TiAgZnGa (P4mm)

This crystal was derived from TiAgZnIn (P4mm) by replacing In by Ga.

How was it computed?
r2SCAN: meta-GGA DFT (our DFT code), gave the structure
HSE06: hybrid DFT (our DFT code), relaxed for itself

Computing times, on virtual CPUs of a shared AMD EPYC server
Method | k-points | One run
r2SCAN (our DFT code) | 12×12×5 | 33 s on 1 CPU
LAK (VASP) | 12×12×5 | not given
HSE06 (our DFT code) | 10×10×4 | 75 s on 2 CPUs
HISS (our DFT code) | 10×10×4 | 84 s on 2 CPUs
PBEsol+DMFT (w2dynamics) | 18×18×8 | not given
One run is the wall time to compute the 4-atom cell from scratch, at fixed geometry with those k-points, plus any analysis of its bands, orbitals and charges, which differs between methods. DMFT's k-points and times are for primitive cells, which can have fewer atoms, and one run covers its bands and all the iterations of its loop.

The plasma energy is the unscreened one, from the bands' slopes on the Fermi surface, which was sampled on a fine grid of its own, and not on the k-mesh. It is not the plasmon's energy, which is shifted by transitions between bands. Among metals that have been measured, Drude fits to optical data mostly come within 10% of such values for simple and noble metals. They are up to about 40% lower for transition metals and their compounds, and lower still for strongly correlated ones. The mean over directions is a root mean square. The resistivity is only the part that phonons cause in a perfect, ordered crystal, by the Boltzmann equation with harmonic phonons and no thermal expansion. In tests, half of 74 compounds measured 1.1 to 2 times r2SCAN's value, or 1.2 to 2.1 times PBEsol's, in part from their defects. A quarter measured more, carbides often several times as much, and a few about a third less than was computed. The mean over directions is the inverse of the mean conductivity, and is near a polycrystal's value. HSE06 tends to make a metal's bands too wide and its moments too large, so a GGA is often nearer to measurement.

Where are the atoms?
The crystal is tetragonal (P4mm). Its primitive cell in extended XYZ format, in Å:
4
Lattice="2.869 0 0 0 2.869 0 0 0 7.595" pbc="T T T"
Ti 0 0 7.398
Zn 1.435 1.435 1.695
Ag 0 0 3.574
Ga 1.435 1.435 5.544

What does the calculation predict?
Formation energy (eV/atom): r2SCAN gives −0.202, HSE06 gives −0.209
Volume per atom (Å³): r2SCAN gives 15.63, HSE06 gives 15.88
Resistivity from phonons at 300 K (mean over directions), in μΩ cm: r2SCAN gives 18.1
Drude plasma energy (mean over directions), in eV: r2SCAN gives 4.50

It has no band gap in r2SCAN, and the states at the Fermi level are mainly Ti d. It has none in HSE06 or HISS either. Dynamical mean-field theory (PBEsol+DMFT in w2dynamics; U = 3.7 eV and J = 0.57 eV on Ti d) describes the paramagnet at 600 K. Such results depend on U and J. The paramagnet is a Fermi liquid. It has a mass enhancement of 1.2 and no large unscreened d moment.

What is known of its stability?
At 0 K, r2SCAN finds no imaginary vibration in a supercell of 128 atoms.